Crystal record: BaSrLaO3 (C2/c)

This crystal was modelled from Ba2LaO3 (C2/c) by replacing 50% of the Ba by Sr in an ordered pattern.

Method
r2SCAN: meta-GGA DFT (VASP), gave the structure
HSE06: hybrid DFT (VASP), at the r2SCAN geometry
PBEsol: plane-wave DFT (VASP), relaxed for itself
MACE-MPA-0: machine-learned potential, relaxed for itself

Computing times, on virtual CPUs of a shared Intel Xeon server
Method | k-points | One run
r2SCAN (VASP) | 6×5×6 | not given
r2SCAN (GPAW) | 6×5×6 | 54 min on 8 CPUs
PBEsol (VASP) | 6×5×6 | not given
TM (VASP) | 6×5×6 | not given
r2SCAN+rVV10 (VASP) | 6×5×6 | not given
HSE06 (VASP) | 6×6×6 | not given
MACE-MPA-0 | n/a | under 1 s on 1 CPU
One run is the wall time to compute the 12-atom cell from scratch, at fixed geometry with those k-points, plus any analysis of its bands, orbitals and charges, which differs between methods. HSE06 (VASP) takes its exact exchange from every second k-point along each axis.

HSE06 tends to make a metal's bands too wide and its moments too large, so a GGA is often nearer to measurement. The density of states is a broadened average over interpolated bands, and can be 20% or more from the value at the Fermi level itself. The k-mesh alone can make changes of about 3% in the density of states, so its trend here is hardly resolved.

Properties
Property | r2SCAN | HSE06 | PBEsol | MACE-MPA-0
Formation energy (eV/atom) | −2.951 | n/a | −2.799 | −2.790
Volume per atom (Å³) | 18.31 | n/a | 17.81 | 19.41
Bulk modulus (GPa) | n/a | n/a | n/a | 64
Density of states within 0.4 eV of E_F (states/eV per atom) | 0.27 | 0.22 | 0.26 | n/a

It has no band gap in r2SCAN. It has none in HSE06 either.

Stability
At 0 K, MACE-MPA-0 finds no imaginary vibration at the zone centre. Its r2SCAN energy of mixing from Ba2LaO3 and Sr2LaO3 in the Immm structure is +7 meV/atom.

Structure
data_BaSrLaO3
_symmetry_space_group_name_H-M 'C2/c'
_symmetry_Int_Tables_number 15
_cell_length_a 6.479
_cell_length_b 11.2
_cell_length_c 6.417
_cell_angle_alpha 90
_cell_angle_beta 109.3
_cell_angle_gamma 90
loop_
_atom_site_label
_atom_site_fract_x
_atom_site_fract_y
_atom_site_fract_z
O1 0.25 0.25 0
O2 0.2233 0.1002 0.4938
Sr1 0 0.0835 0.75
Ba1 0 0.5795 0.25
La1 0 0.2505 0.25